Relaxed structures: CoAgAs2

Films of CoAgAs2 with (11-20) faces were cut to different thicknesses. Each has the bulk's composition, and bare surfaces. Indices refer to the conventional cell of the ordered crystal (P-3m1). The in-plane lattice was held at the bulk's, and all atoms relaxed.

The (11-20) surface of CoAgAs2 (P-3m1), 3.8 Å film, relaxed in PBE (VASP):
8
Lattice="5.5119 0 0 0 6.5737 0 0 0 14.8978" pbc="T T F"
As 4.47 1.643 6.259
As 1.041 4.93 6.259
Co 0 0 7.449
Ag 2.756 0 7.449
Co 0 3.287 7.449
Ag 2.756 3.287 7.449
As 1.041 1.644 8.639
As 4.47 4.93 8.639

The (11-20) surface of CoAgAs2 (P-3m1), 5.7 Å film, relaxed in PBE (VASP):
12
Lattice="5.5119 0 0 0 6.5737 0 0 0 16.7956" pbc="T T F"
As 4.763 1.096 6.379
As 0.749 5.478 6.379
Ag 2.756 3.287 6.584
Co 0 3.287 6.745
Co 0 0 8.398
Ag 2.756 0 8.398
As 1.069 2.106 8.398
As 4.442 4.468 8.398
Co 0 3.287 10.05
Ag 2.756 3.287 10.211
As 4.763 1.096 10.417
As 0.749 5.478 10.417

The (11-20) surface of CoAgAs2 (P-3m1), 7.6 Å film, relaxed in PBE (VASP):
16
Lattice="5.5119 0 0 0 6.5737 0 0 0 18.6934" pbc="T T F"
As 4.692 1.159 6.436
As 0.82 5.415 6.436
Co 0 3.287 6.72
Ag 2.756 3.287 6.741
Ag 2.756 0 7.934
Co 0 0 8.423
As 1.011 2.142 8.428
As 4.501 4.432 8.428
As 4.501 1.145 10.266
Co 0 3.287 10.271
As 1.011 5.429 10.266
Ag 2.756 3.287 10.759
Co 0 0 11.973
Ag 2.756 0 11.952
As 0.82 2.128 12.257
As 4.692 4.446 12.257
